Relaxed structures: NiO

One point defect at a time was put into NiO: Ni vacancy; H interstitial. The perfect cell has 32 atoms. Its lattice was held, and the atoms relaxed.

A neutral Ni vacancy in NiO (Fm-3m), 32-atom cell, spin-polarized, not the ground state, relaxed in r2SCAN (VASP):
{"group": "Im-3m", "cell": {"a": 8.378}, "sites": [["Ni", "6b", 0, 0, 0.5], ["Ni", "24h", 0, 0.246, 0.246], ["O", "8c", 0.25, 0.25, 0.25], ["O", "12d", 0, 0.25, 0.5], ["O", "12e", 0, 0, 0.2714]]}
